Relaxed structures: TaRu2Al

In TaRu2Al, one Ru atom in 16 was replaced by Ag, Ir or Pt. All runs used one cell of 32 atoms, in which the atoms and the lattice relaxed.

TaRu2Al (P4/mmm), relaxed in PBEsol (Quantum ESPRESSO):
{"group": "P4/mmm", "cell": {"a": 3.085, "c": 6.037}, "sites": [["Al", "1b", 0, 0, 0.5], ["Ru", "2h", 0.5, 0.5, 0.2547], ["Ta", "1a", 0, 0, 0]]}

Ag substituting for Ru in TaRu2Al (P4/mmm), 1 in 16, relaxed in PBEsol (Quantum ESPRESSO):
{"group": "I4mm", "cell": {"a": 8.734, "c": 12.163}, "sites": [["Ag", "2a", 0, 0, 0.8494], ["Al", "8d", 0, 0.2498, 0.2516], ["Al", "8d", 0, 0.2586, 0.7482], ["Ru", "2a", 0, 0, 0.1273], ["Ru", "2a", 0, 0, 0.3703], ["Ru", "2a", 0, 0, 0.6205], ["Ru", "4b", 0, 0.5, 0.1268], ["Ru", "4b", 0, 0.5, 0.3743], ["Ru", "8c", 0.2494, 0.2494, 0.6292], ["Ru", "8c", 0.2496, 0.2496, 0.8759], ["Ta", "8d", 0, 0.2478, 0.0029], ["Ta", "8d", 0, 0.2496, 0.4999]]}

Ir substituting for Ru in TaRu2Al (P4/mmm), 1 in 16, relaxed in PBEsol (Quantum ESPRESSO):
{"group": "I4mm", "cell": {"a": 8.721, "c": 12.089}, "sites": [["Al", "8d", 0, 0.2501, 0.2501], ["Al", "8d", 0, 0.2521, 0.7493], ["Ir", "2a", 0, 0, 0.8696], ["Ru", "2a", 0, 0, 0.1269], ["Ru", "2a", 0, 0, 0.3717], ["Ru", "2a", 0, 0, 0.6279], ["Ru", "4b", 0, 0.5, 0.1277], ["Ru", "4b", 0, 0.5, 0.3727], ["Ru", "8c", 0.2494, 0.2494, 0.8725], ["Ru", "8c", 0.2499, 0.2499, 0.6279], ["Ta", "8d", 0, 0.2497, 0.5], ["Ta", "8d", 0, 0.2515, 0.001]]}

Pt substituting for Ru in TaRu2Al (P4/mmm), 1 in 16, relaxed in PBEsol (Quantum ESPRESSO):
{"group": "I4mm", "cell": {"a": 8.719, "c": 12.131}, "sites": [["Al", "8d", 0, 0.2503, 0.2507], ["Al", "8d", 0, 0.255, 0.7487], ["Pt", "2a", 0, 0, 0.8584], ["Ru", "2a", 0, 0, 0.127], ["Ru", "2a", 0, 0, 0.3699], ["Ru", "2a", 0, 0, 0.6245], ["Ru", "4b", 0, 0.5, 0.128], ["Ru", "4b", 0, 0.5, 0.3736], ["Ru", "8c", 0.2495, 0.2495, 0.6289], ["Ru", "8c", 0.2495, 0.2495, 0.8739], ["Ta", "8d", 0, 0.2497, 0.0019], ["Ta", "8d", 0, 0.25, 0.5002]]}
